Crystal record: CaLaIn4 (F-43m)

CaLaIn4 was derived from CaLaAl4 (F-43m) by replacing Al by In.

r2SCAN: meta-GGA DFT (our DFT code), gave the structure
HSE06: hybrid DFT (our DFT code), relaxed for itself
PBEsol: plane-wave DFT (our DFT code), relaxed for itself
RPA@r2SCAN: random-phase approximation (VASP), at the r2SCAN geometry

Computing times, on virtual CPUs of a shared AMD EPYC server
Method | k-points | One run
r2SCAN (our DFT code) | 8×8×8 | 65 s on 1 CPU
r2SCAN (VASP) | 8×8×8 | not given
PBEsol (our DFT code) | 8×8×8 | 27 s on 1 CPU
r2SCAN+SOC (our DFT code) | 8×8×8 | 75 s on 1 CPU
mBEEF (VASP) | 8×8×8 | not given
HSE06 (our DFT code) | 7×7×7 | 47 s on 6 CPUs
RPA@r2SCAN (VASP) | n/a | not given
One run is the wall time to compute the 6-atom cell from scratch, at fixed geometry with those k-points, plus any analysis of its bands, orbitals and charges, which differs between methods. The RPA's time for a cell covers about twenty starts of its program, on the primitive cell and several k-meshes, which count as one run.

The RPA's numerical error is about 5 meV per atom in a crystal with a clear gap and 15 in one without, or at times three times that, so it doesn't resolve smaller differences. HSE06 tends to make a metal's bands too wide and its moments too large, so a GGA is often nearer to measurement. The density of states is a broadened average over interpolated bands, and can be 20% or more from the value at the Fermi level itself.

The crystal is cubic (F-43m). Its primitive cell in POSCAR format:
CaLaIn4
1.0
0 4.333 4.333
4.333 0 4.333
4.333 4.333 0
In Ca La
4 1 1
Direct
0.375 0.8749 0.375
0.375 0.375 0.8749
0.375 0.375 0.375
0.8749 0.375 0.375
0 0 0
0.75 0.75 0.75

Property | Method and value
Formation energy (eV/atom) | r2SCAN gives −0.526, HSE06 gives −0.486, PBEsol gives −0.449, RPA@r2SCAN gives −0.420
Volume per atom (Å³) | r2SCAN gives 27.12, HSE06 gives 27.37, PBEsol gives 26.24
Bulk modulus (GPa) | HSE06 gives 50, PBEsol gives 54
Density of states at E_F (states/eV per atom) | r2SCAN gives 0.65, HSE06 gives 0.55, PBEsol gives 0.69
Highest phonon at Γ (cm⁻¹) | HSE06 gives 188, PBEsol gives 195

It has no band gap in r2SCAN, and the states at the Fermi level are mainly In p and La d. It has none in HSE06 either.

At 0 K, PBEsol finds no imaginary vibration at the zone centre, though the machine-learned potential MACE-MPA-0 finds a vibration that is very soft or unstable.